Relaxed structures: ZnTiO3

In ZnTiO3, one Zn atom in 8 was replaced by Ca or Sc. All runs used one cell of 40 atoms, in which the atoms and the lattice relaxed.

Ca substituting for Zn in ZnTiO3 (R3c), 1 in 8, relaxed in r2SCAN (VASP):
{"group": "R3", "cell": {"a": 10.288, "c": 13.676}, "sites": [["Ca", "3a", 0, 0, 0.9816], ["O", "9b", 0.0013, 0.3148, 0.9528], ["O", "9b", 0.0058, 0.6928, 0.4498], ["O", "9b", 0.0075, 0.1877, 0.4507], ["O", "9b", 0.0076, 0.7944, 0.9496], ["O", "9b", 0.0123, 0.8558, 0.6204], ["O", "9b", 0.0191, 0.165, 0.1152], ["O", "9b", 0.1673, 0.0196, 0.7923], ["O", "9b", 0.1675, 0.1459, 0.2829], ["Ti", "3a", 0, 0, 0.2176], ["Ti", "3a", 0, 0, 0.7241], ["Ti", "9b", 0.0085, 0.5053, 0.2207], ["Ti", "9b", 0.1682, 0.8315, 0.0529], ["Zn", "3a", 0, 0, 0.5008], ["Zn", "9b", 0.0031, 0.5028, 0.9988], ["Zn", "9b", 0.1659, 0.8293, 0.8315]]}

Ca substituting for Zn in ZnTiO3 (R3c), 1 in 8, relaxed in PBEsol (Quantum ESPRESSO):
{"group": "R3", "cell": {"a": 10.248, "c": 13.633}, "sites": [["Ca", "3a", 0, 0, 0.982], ["O", "9b", 0.0013, 0.3144, 0.9525], ["O", "9b", 0.0059, 0.6923, 0.45], ["O", "9b", 0.0075, 0.7948, 0.9498], ["O", "9b", 0.0075, 0.1881, 0.4504], ["O", "9b", 0.0123, 0.8557, 0.6203], ["O", "9b", 0.0194, 0.1646, 0.1148], ["O", "9b", 0.1673, 0.0197, 0.7921], ["O", "9b", 0.1675, 0.1461, 0.2829], ["Ti", "3a", 0, 0, 0.2179], ["Ti", "3a", 0, 0, 0.7244], ["Ti", "9b", 0.0087, 0.5055, 0.221], ["Ti", "9b", 0.1673, 0.8311, 0.053], ["Zn", "3a", 0, 0, 0.4997], ["Zn", "9b", 0.0027, 0.5019, 0.9993], ["Zn", "9b", 0.167, 0.8302, 0.8314]]}

Sc substituting for Zn in ZnTiO3 (R3c), 1 in 8, relaxed in r2SCAN (VASP):
{"group": "R3", "cell": {"a": 10.224, "c": 13.751}, "sites": [["O", "9b", 0.0055, 0.8149, 0.952], ["O", "9b", 0.0056, 0.1892, 0.4525], ["O", "9b", 0.0064, 0.6878, 0.452], ["O", "9b", 0.0065, 0.3153, 0.9508], ["O", "9b", 0.016, 0.8556, 0.6182], ["O", "9b", 0.0179, 0.1597, 0.1162], ["O", "9b", 0.1704, 0.151, 0.2861], ["O", "9b", 0.1712, 0.0212, 0.7848], ["Sc", "3a", 0, 0, 0.0044], ["Ti", "3a", 0, 0, 0.2204], ["Ti", "3a", 0, 0, 0.7203], ["Ti", "9b", 0.0045, 0.5028, 0.2174], ["Ti", "9b", 0.1663, 0.8273, 0.0504], ["Zn", "3a", 0, 0, 0.5007], ["Zn", "9b", 0.1647, 0.3355, 0.3318], ["Zn", "9b", 0.1657, 0.3353, 0.8314]]}

Sc substituting for Zn in ZnTiO3 (R3c), 1 in 8, relaxed in PBEsol (Quantum ESPRESSO):
{"group": "R3", "cell": {"a": 10.182, "c": 13.706}, "sites": [["O", "9b", 0.0051, 0.8149, 0.9524], ["O", "9b", 0.0053, 0.1895, 0.4525], ["O", "9b", 0.0064, 0.6878, 0.4522], ["O", "9b", 0.0065, 0.315, 0.9508], ["O", "9b", 0.0161, 0.8556, 0.6183], ["O", "9b", 0.0183, 0.1595, 0.1157], ["O", "9b", 0.1702, 0.1507, 0.2859], ["O", "9b", 0.171, 0.0212, 0.785], ["Sc", "3a", 0, 0, 0.0042], ["Ti", "3a", 0, 0, 0.2199], ["Ti", "3a", 0, 0, 0.7205], ["Ti", "9b", 0.0048, 0.503, 0.2175], ["Ti", "9b", 0.1657, 0.8271, 0.0502], ["Zn", "3a", 0, 0, 0.4997], ["Zn", "9b", 0.1646, 0.3353, 0.3321], ["Zn", "9b", 0.1656, 0.3355, 0.8315]]}
